Trigonal Ga7Bi2 from first principles

This crystal was modelled from In7Bi2 (P-31m) by replacing In by Ga.

How was it computed?
We optimised the atoms and lattice with plane-wave r2SCAN in our DFT code, keeping the symmetry. For comparison we relaxed it with PBEsol (GPAW).

Computing times, on virtual CPUs of a shared AMD EPYC server
Method | k-points | One run
r2SCAN (our DFT code) | 7×7×4 | 57 s on 1 CPU
r2SCAN (VASP) | 7×7×4 | not given
PBEsol (GPAW) | 7×7×4 | not given
HLE17 (VASP) | 7×7×4 | not given
HSE06 (our DFT code) | 7×7×4 | 2 min on 6 CPUs
One run is the wall time to compute the 9-atom cell from scratch, at fixed geometry with those k-points, plus any analysis of its bands, orbitals and charges, which differs between methods.

A machine-learned potential finds that this structure, once disturbed, distorts and gains at least 51 meV per atom. The density of states is a broadened average over interpolated bands, and can be 20% or more from the value at the Fermi level itself.

Where are the atoms?
{"space_group": "P-31m (No. 162)", "abc_angstrom": [5.649, 5.649, 7.174], "angles": [90, 90, 120], "sites": [["Ga", "1a", 0, 0, 0], ["Ga", "6k", 0, 0.3198, 0.3533], ["Bi", "2c", 0.3333, 0.6667, 0]]}

What does the calculation predict?
Formation energy (eV/atom): r2SCAN gives 0.246, PBEsol gives 0.085
Volume per atom (Å³): r2SCAN gives 22.03, PBEsol gives 21.52
Density of states at E_F (states/eV per atom): r2SCAN gives 0.44, PBEsol gives 0.44

It has no band gap in r2SCAN, and the states at the Fermi level are mainly Ga p and Bi p. It has none in HSE06 either. The machine-learned potential PET-MAD-S 1.6 has no result, as it relaxes the crystal to another structure.

What is known of its stability?
In r2SCAN it is unstable against its elements.